Relaxed structures: CdHg2SeTe2

In CdHg2SeTe2, one Cd atom in 4 was replaced by Al or In. All runs used one cell of 24 atoms, in which the atoms and the lattice relaxed.

CdHg2SeTe2 (C2), relaxed in r2SCAN (VASP):
{"group": "C2", "cell": {"a": 7.713, "b": 4.756, "c": 10.317, "beta": 94.82}, "sites": [["Cd", "2a", 0, 0.3784, 0], ["Hg", "4c", 0.1439, 0.8388, 0.6603], ["Se", "2b", 0, 0.4933, 0.5], ["Te", "4c", 0.2399, 0.7254, 0.1645]]}

Al substituting for Cd in CdHg2SeTe2 (C2), 1 in 4, relaxed in r2SCAN (VASP):
24
Lattice="7.5226 -4.6924 -0.2815 -7.5226 -4.6924 0.2815 0.3487 4.6924 -10.4478" pbc="T T T"
Cd 0.411 -2.959 -10.341
Te -1.87 1.1 -8.783
Te -1.728 -3.769 -8.693
Te -5.341 -1.281 -8.673
Te 1.951 -1.159 -8.685
Hg -0.878 -0.955 -7.128
Hg -4.549 -3.051 -6.777
Hg 2.71 -2.965 -6.835
Hg -0.936 -5.36 -6.686
Se 3.93 -4.652 -5.385
Se 0.174 -2.415 -5.224
Se 0.174 2.289 -5.224
Se -3.581 -4.652 -5.063
Hg 1.284 -5.36 -3.762
Hg 4.898 -3.051 -3.671
Hg -2.361 -2.965 -3.613
Hg 1.227 -0.955 -3.319
Te 2.077 -3.769 -1.755
Te -1.603 -1.159 -1.763
Te -1.833 -5.974 -1.493
Te -5.304 -3.593 -1.384
Cd 3.761 -5.655 -0.141
Cd -0.063 -2.959 -0.106
Al -3.761 -5.114 0.141

Al substituting for Cd in CdHg2SeTe2 (C2), 1 in 4, relaxed in PBEsol (VASP):
24
Lattice="7.4224 -4.3971 -0.1881 -7.4224 -4.3971 0.1881 0.2237 4.3971 -10.1997" pbc="T T T"
Cd 0.243 -2.785 -10.15
Te -2.005 1.119 -8.578
Te -1.925 -3.316 -8.483
Te 1.752 -0.975 -8.471
Te -5.504 -1.054 -8.422
Hg 2.56 -2.909 -6.745
Hg -1.127 -0.812 -6.729
Hg -4.833 -2.939 -6.557
Hg -1.104 -5.022 -6.508
Se 3.805 -0.161 -5.152
Se 0.112 -2.491 -5.1
Se 0.112 1.963 -5.1
Se -3.582 -0.161 -5.048
Hg 1.328 -5.022 -3.691
Hg 5.056 -2.939 -3.643
Hg -2.337 -2.909 -3.455
Hg 1.35 -0.812 -3.471
Te 2.149 -3.316 -1.717
Te -1.528 -0.975 -1.729
Te -1.695 -5.451 -1.59
Te -5.194 -3.278 -1.434
Cd 3.711 -5.207 -0.094
Cd -0.02 -2.785 -0.05
Al -3.711 -4.92 0.094

In substituting for Cd in CdHg2SeTe2 (C2), 1 in 4, relaxed in r2SCAN (VASP):
24
Lattice="7.6422 -4.6992 -0.3799 -7.6422 -4.6992 0.3799 0.4864 4.6992 -10.428" pbc="T T T"
Cd 0.49 -2.95 -10.413
Te 2.224 -1.253 -8.807
Te -1.659 -3.562 -8.656
Te -1.661 0.996 -8.711
Te -5.591 -1.236 -8.302
Hg 3.038 -3.059 -7.005
Hg -0.676 -5.44 -6.944
Hg -0.836 -0.709 -6.805
Hg -4.75 -3.085 -6.546
Se 4.057 -0.015 -5.398
Se 0.243 -2.344 -5.214
Se 0.243 2.308 -5.214
Se -3.57 -0.015 -5.03
Hg 5.236 -3.085 -3.882
Hg 1.323 -0.709 -3.623
Hg 1.163 -5.44 -3.484
Hg -2.552 -3.059 -3.423
Te 2.146 -3.562 -1.772
Te -1.565 -5.935 -1.746
Te -1.738 -1.253 -1.621
Te -5.495 -3.703 -1.337
Cd 3.821 -5.342 -0.19
Cd -0.004 -2.95 -0.015
In -3.821 -5.687 0.19

In substituting for Cd in CdHg2SeTe2 (C2), 1 in 4, relaxed in PBEsol (VASP):
24
Lattice="7.4941 -4.4646 -0.2211 -7.4941 -4.4646 0.2211 0.2738 4.4646 -10.1536" pbc="T T T"
Cd 0.255 -2.789 -10.14
Te 1.906 -1.073 -8.492
Te -1.883 1.094 -8.472
Te -1.911 -3.274 -8.422
Te -5.738 -1.031 -8.162
Hg -0.973 -5.233 -6.714
Hg 2.639 -2.96 -6.695
Hg 2.576 1.456 -6.712
Hg -1.163 -0.729 -6.582
Se 3.911 -0.141 -5.214
Se 0.137 -2.361 -5.077
Se 0.137 1.998 -5.077
Se -3.637 -0.141 -4.939
Hg 5.192 -3.008 -3.663
Hg 1.437 -0.729 -3.572
Hg -2.365 -2.96 -3.458
Hg 1.247 -5.233 -3.44
Te -1.483 -5.495 -1.771
Te 2.185 -3.274 -1.732
Te -1.633 -1.073 -1.662
Te -5.337 -3.371 -1.46
Cd 3.747 -5.118 -0.111
Cd 0.019 -2.789 -0.013
In -3.747 -5.342 0.111
